Crystal record: Ca2SnP2Cl2 (Pm)

The starting structure is that of Ca2SnO4 (Pbam), with O replaced by equal parts of P and Cl in one ordered arrangement.

Method
We optimised the atoms and lattice with plane-wave PBEsol in VASP, keeping the symmetry. For comparison we relaxed it with the machine-learned potential PET-OMat-S.

Computing times, on virtual CPUs of a shared server
Method | k-points | One run
PBEsol (VASP) | 4×6×2 | not given
r2SCAN (GPAW) | 4×6×2 | 8.4 min on 8 CPUs
HSE06 (VASP) | 2×4×1 | not given
PET-OMat-S | n/a | under 1 s on 1 CPU
One run is the wall time to compute the 14-atom cell from scratch, at fixed geometry with those k-points, plus any analysis of its bands, orbitals and charges, which differs between methods.

The formation energy's elemental references include orthorhombic P.

Structure
data_Ca2SnP2Cl2
_symmetry_space_group_name_H-M 'Pm'
_symmetry_Int_Tables_number 6
_cell_length_a 7.333
_cell_length_b 4.023
_cell_length_c 12.31
_cell_angle_alpha 90
_cell_angle_beta 95.03
_cell_angle_gamma 90
loop_
_atom_site_label
_atom_site_fract_x
_atom_site_fract_y
_atom_site_fract_z
P1 0.1644 0 0.2187
P2 0.3371 0 0.7068
P3 0.3401 0.5 0.3977
P4 0.7328 0.5 0.028
Cl1 0.834 0 0.7865
Cl2 0.6731 0 0.2754
Cl3 0.8679 0.5 0.5324
Cl4 0.2593 0.5 0.941
Ca1 0.0701 0.5 0.7234
Ca2 0.9482 0.5 0.3246
Ca3 0.4192 0.5 0.1672
Ca4 0.5568 0.5 0.8112
Sn1 0.9245 0 0.0723
Sn2 0.3727 0 0.5148

Sn has 3 P at 2.40 to 2.49 Å.

Properties
Property | Method and value
Formation energy (eV/atom) | PBEsol gives −1.194, PET-OMat-S gives −1.259
Bulk modulus (GPa) | PBEsol gives 32, PET-OMat-S gives 32
Shear modulus (GPa) | PBEsol gives 12, PET-OMat-S gives 13

Stability
At 0 K, PBEsol finds no imaginary vibration at the zone centre.